Relaxed structures: Cu2InAlSe4

The Cu and In atoms of Cu2InAlSe4 were arranged in different patterns on the sites that they share. All patterns used one cell of 16 atoms with 6 of these sites, and the atoms and the lattice relaxed.

Cu2InAlSe4 (C2), relaxed in r2SCAN (VASP):
{"group": "C2", "cell": {"a": 8.06, "b": 11.356, "c": 5.699, "beta": 135.0}, "sites": [["Al", "2a", 0, 0.5001, 0], ["Cu", "2a", 0, 0.9998, 0], ["Cu", "2b", 0, 0.7498, 0.5], ["In", "2b", 0, 0.2501, 0.5], ["Se", "4c", 0.2336, 0.6181, 0.9708], ["Se", "4c", 0.2373, 0.882, 0.5039]]}

Cu2InAlSe4 (C2), relaxed in PBEsol (VASP):
{"group": "C2", "cell": {"a": 8.011, "b": 11.314, "c": 5.665, "beta": 134.99}, "sites": [["Al", "2a", 0, 0.5, 0], ["Cu", "2a", 0, 0, 0], ["Cu", "2b", 0, 0.25, 0.5], ["In", "2b", 0, 0.75, 0.5], ["Se", "4c", 0.2325, 0.1182, 0.9669], ["Se", "4c", 0.2343, 0.3818, 0.5019]]}

Cu2InAlSe4 (Aem2), relaxed in PBEsol (VASP):
{"group": "Aem2", "cell": {"a": 8.03, "b": 8.035, "c": 11.29}, "sites": [["Al", "4c", 0.2707, 0.25, 0.2488], ["Cu", "4b", 0.5, 0, 0.0087], ["Cu", "4c", 0.2652, 0.25, 0.7507], ["In", "4a", 0, 0, 0.4904], ["Se", "4c", 0.001, 0.25, 0.6431], ["Se", "4c", 0.4979, 0.25, 0.6206], ["Se", "8d", 0.2725, 0.0011, 0.8688]]}

Cu2InAlSe4 (Ama2), relaxed in PBEsol (VASP):
{"group": "Ama2", "cell": {"a": 8.012, "b": 8.027, "c": 11.28}, "sites": [["Al", "4b", 0.25, 0.266, 0.2521], ["Cu", "4a", 0, 0, 0.9896], ["Cu", "4b", 0.25, 0.2307, 0.7462], ["In", "4a", 0, 0, 0.5123], ["Se", "4b", 0.25, 0.4946, 0.8597], ["Se", "4b", 0.25, 0.4999, 0.3773], ["Se", "8c", 0.0005, 0.2262, 0.1314]]}
